Relaxed structures: SrCaAg2

In SrCaAg2, every Ca atom was replaced by Sc or Y. Each began in the structure of SrCaAg2, and the atoms and the lattice relaxed within its symmetry.

SrCaAg2 (P4/mmm), relaxed in r2SCAN (our DFT code):
{"group": "P4/mmm", "cell": {"a": 3.826, "c": 7.469}, "sites": [["Ag", "2h", 0.5, 0.5, 0.2814], ["Ca", "1b", 0, 0, 0.5], ["Sr", "1a", 0, 0, 0]]}

SrCaAg2 (P4/mmm), relaxed in PBEsol (our DFT code):
{"group": "P4/mmm", "cell": {"a": 3.775, "c": 7.363}, "sites": [["Ag", "2h", 0.5, 0.5, 0.2805], ["Ca", "1b", 0, 0, 0.5], ["Sr", "1a", 0, 0, 0]]}

SrCaAg2 (P4/mmm), relaxed in MS-B86bl (VASP):
{"group": "P4/mmm", "cell": {"a": 3.879, "c": 7.581}, "sites": [["Ag", "2h", 0.5, 0.5, 0.2812], ["Ca", "1b", 0, 0, 0.5], ["Sr", "1a", 0, 0, 0]]}

SrCaAg2 (P4/mmm), relaxed in optB88-vdW (SIESTA):
{"group": "P4/mmm", "cell": {"a": 3.749, "c": 7.472}, "sites": [["Ag", "2h", 0.5, 0.5, 0.2765], ["Ca", "1b", 0, 0, 0.5], ["Sr", "1a", 0, 0, 0]]}

SrScAg2 (P4/mmm), relaxed in MS-B86bl (VASP):
{"group": "P4/mmm", "cell": {"a": 3.623, "c": 7.546}, "sites": [["Ag", "2h", 0.5, 0.5, 0.3047], ["Sc", "1b", 0, 0, 0.5], ["Sr", "1a", 0, 0, 0]]}

SrYAg2 (P4/mmm), relaxed in PBEsol (our DFT code):
{"group": "P4/mmm", "cell": {"a": 3.691, "c": 7.503}, "sites": [["Ag", "2h", 0.5, 0.5, 0.2909], ["Sr", "1a", 0, 0, 0], ["Y", "1b", 0, 0, 0.5]]}

SrYAg2 (P4/mmm), relaxed in MS-B86bl (VASP):
{"group": "P4/mmm", "cell": {"a": 3.761, "c": 7.672}, "sites": [["Ag", "2h", 0.5, 0.5, 0.2944], ["Sr", "1a", 0, 0, 0], ["Y", "1b", 0, 0, 0.5]]}

SrYAg2 (P4/mmm), relaxed in optB88-vdW (SIESTA):
{"group": "P4/mmm", "cell": {"a": 3.686, "c": 7.564}, "sites": [["Ag", "2h", 0.5, 0.5, 0.2866], ["Sr", "1a", 0, 0, 0], ["Y", "1b", 0, 0, 0.5]]}

SrYAg2 (P4/mmm), held on the lattice of SrCaAg2, relaxed in r2SCAN (our DFT code):
{"group": "P4/mmm", "cell": {"a": 3.826, "c": 7.47}, "sites": [["Ag", "2h", 0.5, 0.5, 0.2941], ["Sr", "1a", 0, 0, 0], ["Y", "1b", 0, 0, 0.5]]}

SrYAg2 (P4/mmm), held on the lattice of SrCaAg2, relaxed in PBEsol (our DFT code):
{"group": "P4/mmm", "cell": {"a": 3.775, "c": 7.365}, "sites": [["Ag", "2h", 0.5, 0.5, 0.2934], ["Sr", "1a", 0, 0, 0], ["Y", "1b", 0, 0, 0.5]]}

SrYAg2 (P4/mmm), held on the lattice of SrCaAg2, relaxed in MS-B86bl (VASP):
{"group": "P4/mmm", "cell": {"a": 3.88, "c": 7.578}, "sites": [["Ag", "2h", 0.5, 0.5, 0.2986], ["Sr", "1a", 0, 0, 0], ["Y", "1b", 0, 0, 0.5]]}
